Relaxed structures: BiAsSe

In BiAsSe at 1 GPa, every Se atom was replaced by S or Te. Each began in the structure of BiAsSe, and the atoms and the lattice relaxed at 1 GPa within its symmetry.

BiAsSe (C2/m), at 1 GPa, relaxed in r2SCAN+D3(BJ) (our DFT code):
{"group": "C2/m", "cell": {"a": 5.713, "b": 5.647, "c": 9.982, "beta": 90.55}, "sites": [["As", "4i", 0.2127, 0, 0.0143], ["Bi", "4i", 0.2162, 0, 0.2936], ["Se", "4i", 0.2382, 0.5, 0.3534]]}

BiAsSe (C2/m), at 1 GPa, relaxed in PBEsol+D3(BJ) (GPAW):
{"group": "C2/m", "cell": {"a": 5.598, "b": 5.567, "c": 9.67, "beta": 91.94}, "sites": [["As", "4i", 0.222, 0, 0.0093], ["Bi", "4i", 0.2302, 0, 0.2957], ["Se", "4i", 0.2347, 0.5, 0.3574]]}

BiAsSe (C2/m), at 1 GPa, relaxed in r2SCAN+D4 (VASP):
{"group": "C2/m", "cell": {"a": 5.726, "b": 5.655, "c": 10.014, "beta": 90.46}, "sites": [["As", "4i", 0.2124, 0, 0.0145], ["Bi", "4i", 0.2156, 0, 0.2933], ["Se", "4i", 0.2388, 0.5, 0.3531]]}

BiAsSe (C2/m), at 1 GPa, relaxed in LDA (SIESTA):
{"group": "C2/m", "cell": {"a": 5.667, "b": 5.627, "c": 9.791, "beta": 91.03}, "sites": [["As", "4i", 0.2198, 0, 0.0111], ["Bi", "4i", 0.2265, 0, 0.296], ["Se", "4i", 0.2347, 0.5, 0.3616]]}

BiAsS (C2/m), at 1 GPa, relaxed in r2SCAN+D3(BJ) (our DFT code):
{"group": "C2/m", "cell": {"a": 5.562, "b": 5.509, "c": 9.73, "beta": 91.17}, "sites": [["As", "4i", 0.2188, 0, 0.0162], ["Bi", "4i", 0.222, 0, 0.3029], ["S", "4i", 0.2458, 0.5, 0.3498]]}

BiAsS (C2/m), at 1 GPa, relaxed in rVV10 (our DFT code):
{"group": "C2/m", "cell": {"a": 5.667, "b": 5.61, "c": 9.884, "beta": 91.42}, "sites": [["As", "4i", 0.2198, 0, 0.0176], ["Bi", "4i", 0.2225, 0, 0.3055], ["S", "4i", 0.2448, 0.5, 0.3525]]}

BiAsS (C2/m), at 1 GPa, relaxed in HSE06+D3(BJ) (our DFT code):
{"group": "C2/m", "cell": {"a": 5.478, "b": 5.451, "c": 9.496, "beta": 91.87}, "sites": [["As", "4i", 0.223, 0, 0.0139], ["Bi", "4i", 0.228, 0, 0.3045], ["S", "4i", 0.2391, 0.5, 0.349]]}

BiAsTe (C2/m), at 1 GPa, relaxed in r2SCAN+D3(BJ) (our DFT code):
{"group": "C2/m", "cell": {"a": 5.983, "b": 5.891, "c": 10.433, "beta": 90.68}, "sites": [["As", "4i", 0.2028, 0, 0.9882], ["Bi", "4i", 0.2106, 0, 0.7213], ["Te", "4i", 0.2326, 0.5, 0.6442]]}

BiAsTe (C2/m), at 1 GPa, relaxed in rVV10 (our DFT code):
{"group": "C2/m", "cell": {"a": 6.093, "b": 5.996, "c": 10.574, "beta": 90.89}, "sites": [["As", "4i", 0.2042, 0, 0.9884], ["Bi", "4i", 0.2078, 0, 0.7197], ["Te", "4i", 0.2277, 0.5, 0.6412]]}

BiAsTe (C2/m), at 1 GPa, relaxed in PBEsol+D3(BJ) (GPAW):
{"group": "C2/m", "cell": {"a": 5.828, "b": 5.751, "c": 10.019, "beta": 92.28}, "sites": [["As", "4i", 0.2132, 0, 0.9973], ["Bi", "4i", 0.2284, 0, 0.7216], ["Te", "4i", 0.2341, 0.5, 0.6346]]}

BiAsTe (C2/m), at 1 GPa, relaxed in r2SCAN+D4 (VASP):
{"group": "C2/m", "cell": {"a": 5.995, "b": 5.901, "c": 10.47, "beta": 90.72}, "sites": [["As", "4i", 0.2025, 0, 0.9879], ["Bi", "4i", 0.2093, 0, 0.7216], ["Te", "4i", 0.2322, 0.5, 0.6446]]}

BiAsTe (C2/m), at 1 GPa, relaxed in HSE06+D3(BJ) (our DFT code):
{"group": "C2/m", "cell": {"a": 5.881, "b": 5.8, "c": 10.11, "beta": 91.95}, "sites": [["As", "4i", 0.2067, 0, 0.9915], ["Bi", "4i", 0.2156, 0, 0.7187], ["Te", "4i", 0.2332, 0.5, 0.6392]]}

BiAsTe (C2/m), at 1 GPa, relaxed in LDA (SIESTA):
{"group": "C2/m", "cell": {"a": 5.914, "b": 5.83, "c": 10.185, "beta": 92.07}, "sites": [["As", "4i", 0.21, 0, 0.9932], ["Bi", "4i", 0.2177, 0, 0.7199], ["Te", "4i", 0.2282, 0.5, 0.6345]]}
